Relaxed structures: FeCo2NiB4

In FeCo2NiB4, every Fe atom was replaced by Cr, Mn, Nd or Pt. Each began in the structure of FeCo2NiB4, and the atoms and the lattice relaxed within its symmetry.

FeCo2NiB4 (Pm), relaxed in PBEsol (VASP):
{"group": "Pm", "cell": {"a": 3.9, "b": 3.052, "c": 5.107, "beta": 90.71}, "sites": [["B", "1a", 0.1272, 0, 0.9741], ["B", "1a", 0.3788, 0, 0.461], ["B", "1b", 0.6263, 0.5, 0.5292], ["B", "1b", 0.8723, 0.5, 0.0384], ["Co", "1a", 0.6285, 0, 0.8243], ["Co", "1b", 0.3725, 0.5, 0.1769], ["Fe", "1a", 0.8692, 0, 0.3205], ["Ni", "1b", 0.1252, 0.5, 0.6756]]}

PtCo2NiB4 (Pm), held on the lattice of FeCo2NiB4, relaxed in PBEsol (VASP):
{"group": "Pm", "cell": {"a": 3.9, "b": 3.052, "c": 5.107, "beta": 90.71}, "sites": [["B", "1a", 0.1403, 0, 0.9537], ["B", "1a", 0.3797, 0, 0.4792], ["B", "1b", 0.6049, 0.5, 0.5529], ["B", "1b", 0.8705, 0.5, 0.0128], ["Co", "1a", 0.6238, 0, 0.8253], ["Co", "1b", 0.3727, 0.5, 0.1666], ["Ni", "1b", 0.1259, 0.5, 0.6869], ["Pt", "1a", 0.8822, 0, 0.3225]]}
